Relaxed structures: InGaSb2

Films of InGaSb2 with (010) faces were cut to different thicknesses. Each has the bulk's composition, and bare surfaces. Indices refer to the conventional cell of the ordered crystal (Cm). On the tetragonal axes of the simpler crystal in which Ga and In aren't told apart, (010) is of the type {100}. The in-plane lattice was held at the bulk's, and all atoms relaxed.

The (010) surface of InGaSb2 (Cm), 5.7 Å film, relaxed in PBEsol:
16
Lattice="10.9083 -0.0001 0 -0.2607 6.4345 0 0 0 15.8267" pbc="T T F"
Sb 0.203 3.418 6.11
Sb 5.787 0.201 6.205
Sb 8.335 1.971 6.157
Sb 2.978 4.865 6.157
In 1.736 0.947 7.026
In 9.576 5.889 7.025
Ga 4.394 2.549 7.178
Ga 6.919 4.287 7.178
Ga 7.049 1.07 8.648
Ga 4.263 5.767 8.648
In 9.707 2.672 8.802
In 1.606 4.165 8.801
Sb 5.657 3.418 9.621
Sb 0.333 0.201 9.717
Sb 3.109 1.648 9.67
Sb 8.205 5.189 9.67

The (010) surface of InGaSb2 (Cm), 8.5 Å film, relaxed in PBEsol:
24
Lattice="10.9083 -0.0001 0 -0.2607 6.4345 0 0 0 18.6533" pbc="T T F"
Sb 0.121 3.308 6.256
Sb 2.597 4.704 6.307
Sb 5.657 0.177 6.427
Sb 8.05 1.741 6.582
In 9.398 5.712 6.556
In 1.656 0.894 6.671
Ga 4.382 2.616 6.722
Ga 6.724 4.19 6.772
Ga 7.738 1.427 9.327
Sb 2.906 1.735 9.327
In 10.557 3.047 9.327
Sb 5.544 3.295 9.327
In 2.556 4.793 9.327
Sb 8.048 5.05 9.327
Sb -0.064 6.384 9.327
Ga 5.07 6.405 9.327
Ga 4.382 2.616 11.931
Ga 6.724 4.19 11.881
In 1.656 0.894 11.982
Sb 8.05 1.741 12.071
In 9.398 5.712 12.097
Sb 5.657 0.177 12.226
Sb 2.597 4.704 12.346
Sb 0.121 3.308 12.397

The (010) surface of InGaSb2 (Cm), 11.3 Å film, relaxed in PBEsol:
32
Lattice="10.9083 -0.0001 0 -0.2607 6.4345 0 0 0 21.48" pbc="T T F"
Sb 0.166 3.342 5.962
Sb 2.71 4.718 6.055
Sb 5.687 0.18 6.229
Sb 8.08 1.793 6.445
In 1.703 0.918 6.739
In 9.485 5.748 6.822
Ga 4.386 2.6 6.975
Ga 6.785 4.256 7.061
In 10.139 2.853 8.863
Ga 7.235 1.137 9.027
In 2.092 4.5 8.961
Ga 4.675 6.102 8.974
Sb 2.909 1.656 9.43
Sb 0.191 0.096 9.473
Sb 5.488 3.365 9.537
Sb 8.126 4.994 9.582
Sb 5.619 0.147 11.943
Sb 8.256 1.777 11.898
Sb 0.061 3.313 12.007
Sb 2.779 4.873 12.05
In 2.222 1.283 12.519
Ga 4.805 2.885 12.506
Ga 7.105 4.354 12.453
In 10.009 6.07 12.617
Ga 6.915 1.039 14.419
Ga 4.256 5.817 14.505
In 9.615 2.53 14.658
In 1.572 4.135 14.741
Sb 7.949 5.011 15.035
Sb 5.556 3.398 15.251
Sb 2.84 1.501 15.425
Sb 0.296 0.125 15.518

The (010) surface of InGaSb2 (Cm), 14.1 Å film, relaxed in PBEsol:
40
Lattice="10.9083 -0.0001 0 -0.2607 6.4345 0 0 0 24.3067" pbc="T T F"
Sb 0.036 3.25 6.163
Sb 2.596 4.623 6.233
Sb 5.586 0.168 6.5
In 1.657 0.853 6.604
Sb 8.017 1.731 6.723
In 9.368 5.687 6.698
Ga 4.486 2.694 6.874
Ga 6.785 4.232 6.922
In 10.224 2.892 9.122
In 2.186 4.519 9.18
Sb 0.152 0.03 9.322
Sb 2.874 1.586 9.262
Ga 4.83 6.225 9.277
Ga 7.427 1.284 9.409
Sb 5.433 3.375 9.506
Sb 8.041 4.986 9.521
Sb 5.446 0.025 12.153
In 2.159 1.306 12.153
Sb 8.212 1.78 12.153
Ga 4.728 2.822 12.153
Sb -0.126 3.185 12.153
Ga 7.143 4.402 12.153
Sb 2.744 4.855 12.153
In 9.941 5.998 12.153
Sb 5.433 3.375 14.801
Sb 8.041 4.986 14.786
Ga 7.427 1.284 14.898
Sb 0.152 0.03 14.984
Sb 2.874 1.586 15.045
Ga 4.83 6.225 15.029
In 2.186 4.519 15.127
In 10.224 2.892 15.185
Ga 4.486 2.694 17.433
Ga 6.785 4.232 17.384
Sb 8.017 1.731 17.584
In 9.368 5.687 17.609
In 1.657 0.853 17.702
Sb 5.586 0.168 17.807
Sb 0.036 3.25 18.144
Sb 2.596 4.623 18.074
